Crystal record: HCrSe2 (Cmcm)

HCrSe2 was derived from HFeO2 (Cmcm) by replacing O by Se, then replacing Fe by Cr.

We optimised the atoms and lattice with plane-wave PBEsol in VASP, keeping the symmetry. For comparison we relaxed it with the machine-learned potential PET-OMat-S.

Computing times, on virtual CPUs of a shared Intel Xeon server
Method | k-points | One run
PBEsol (VASP) | 10×8×10 | 2.9 min on 6 CPUs
PET-OMat-S | n/a | under 1 s on 1 CPU
One run is the wall time to compute the 8-atom cell from scratch, at fixed geometry with those k-points, plus any analysis of its bands, orbitals and charges, which differs between methods.

A machine-learned potential finds that this structure, once disturbed, distorts and gains at least 49 meV per atom. The density of states is a broadened average over interpolated bands, and can be 20% or more from the value at the Fermi level itself. Bulk HCrSe2 was computed with parallel spins. At its relaxed geometry under PBEsol, one antiparallel start ends about 65 meV per magnetic atom higher, and no other order was tried.

Property | Method and value
Formation energy (eV/atom) | PBEsol gives −0.255, PET-OMat-S gives −0.287
Spin moment per atom (μB) | PBEsol gives 0.75
Volume per atom (Å³) | PBEsol gives 18.14, PET-OMat-S gives 18.96
Bulk modulus (GPa) | PET-OMat-S gives 54
Density of states at E_F (states/eV per atom) | PBEsol gives 0.14

It has no band gap in PBEsol, and the states at the Fermi level are mainly Cr d and Se p.

At 0 K, PET-OMat-S finds it unstable, with imaginary vibration at the zone centre (down to 715i cm⁻¹).

The crystal is orthorhombic, Cmcm (No. 63), with a = 3.685 Å, b = 15.829 Å, c = 4.976 Å. Its sites are H 4a (0, 0, 0); Se 4c (0, 0.7093, 1/4), 4c (0, 0.0779, 3/4); Cr 4c (0, 0.3170, 1/4).